Relaxed structures: Sb2Se3

In a sheet of Sb2Se3, one Sb atom in 14 was replaced by Sn or Hg. All runs used one cell of 35 atoms, in which the atoms and the in-plane lattice relaxed.

A sheet of Sb2Se3, relaxed in PBEsol (VASP):
35
Lattice="9.9952 -3.4625 0 -1.999 10.3874 0 0 0 19.85" pbc="T T F"
Se 5.997 -1.154 6.504
Se 0 2.308 6.504
Se 3.998 2.308 6.504
Se 7.996 2.308 6.504
Se 1.999 5.771 6.504
Se 5.997 5.771 6.504
Se 0 9.233 6.504
Sb 7.996 -2.308 8.057
Sb 1.999 1.154 8.057
Sb 5.997 1.154 8.057
Sb 0 4.617 8.057
Sb 3.998 4.617 8.057
Sb 7.996 4.617 8.057
Sb 1.999 8.079 8.057
Se 0 0 9.925
Se 3.998 0 9.925
Se 7.996 0 9.925
Se 1.999 3.462 9.925
Se 5.997 3.462 9.925
Se 0 6.925 9.925
Se 3.998 6.925 9.925
Sb 5.997 -1.154 11.793
Sb 0 2.308 11.793
Sb 3.998 2.308 11.793
Sb 7.996 2.308 11.793
Sb 1.999 5.771 11.793
Sb 5.997 5.771 11.793
Sb 0 9.233 11.793
Se 7.996 -2.308 13.346
Se 1.999 1.154 13.346
Se 5.997 1.154 13.346
Se 0 4.617 13.346
Se 3.998 4.617 13.346
Se 7.996 4.617 13.346
Se 1.999 8.079 13.346

Sn substituting for Sb in a sheet of Sb2Se3, 1 in 14, spin-polarized, relaxed in PBEsol (VASP):
35
Lattice="9.9877 -3.4598 0 -1.9975 10.3795 0 0 0 19.85" pbc="T T F"
Se 5.994 -1.153 6.498
Se -0.007 2.307 6.52
Se 3.999 2.312 6.52
Se 7.99 2.307 6.501
Se 1.997 5.767 6.498
Se 5.992 5.765 6.498
Se 0.003 9.22 6.52
Sb 7.988 -2.299 8.048
Sb 5.986 1.161 8.05
Sb -0.003 4.603 8.05
Sb 4.003 4.611 8.048
Sb 8 4.615 8.05
Sb 1.992 8.067 8.048
Sn 1.998 1.153 8.088
Se 3.997 -0.005 9.931
Se 7.986 0.003 9.926
Se 2.001 3.464 9.931
Se 5.997 3.462 9.926
Se 0 6.914 9.926
Se 3.995 6.92 9.93
Se 7.985 6.92 9.931
Sb 5.989 -1.154 11.79
Sb -0.001 2.306 11.788
Sb 3.995 2.308 11.788
Sb 7.99 2.307 11.791
Sb 2 5.764 11.79
Sb 5.993 5.77 11.79
Sb 0.001 9.226 11.788
Se 8.008 -2.314 13.347
Se 1.998 1.153 13.341
Se 5.987 1.155 13.342
Se 0.002 4.607 13.342
Se 3.98 4.601 13.347
Se 7.994 4.618 13.342
Se 1.995 8.092 13.347

Hg substituting for Sb in a sheet of Sb2Se3, 1 in 14, relaxed in PBEsol (VASP):
35
Lattice="9.9737 -3.455 0 -1.9947 10.365 0 0 0 19.85" pbc="T T F"
Se -0.227 2.429 6.443
Se 4.212 2.437 6.443
Se 0.005 8.954 6.443
Se 5.975 -1.157 6.579
Se 7.979 2.303 6.618
Se 2.004 5.753 6.579
Se 5.984 5.769 6.579
Hg 1.995 1.152 6.936
Sb 8 -2.309 8.13
Sb 5.968 1.149 8.137
Sb 0.011 4.594 8.137
Sb 3.974 4.591 8.13
Sb 7.984 4.622 8.137
Sb 1.989 8.083 8.13
Se 0.045 0.039 9.961
Se 3.933 0.02 9.961
Se 7.981 0.011 9.97
Se 2.006 3.396 9.961
Se 5.992 3.448 9.97
Se -0.01 6.906 9.97
Se 3.989 6.91 9.965
Sb 5.907 -1.123 11.772
Sb -0.006 2.281 11.821
Sb 3.973 2.319 11.821
Sb 2.008 5.677 11.772
Sb 6.048 5.81 11.772
Sb 0.022 9.219 11.821
Sb 7.979 2.303 11.865
Se 7.981 -2.308 13.346
Se 3.984 4.607 13.346
Se 1.998 8.066 13.346
Se 5.975 1.143 13.377
Se 1.995 1.152 13.38
Se 0.012 4.603 13.377
Se 7.976 4.619 13.377
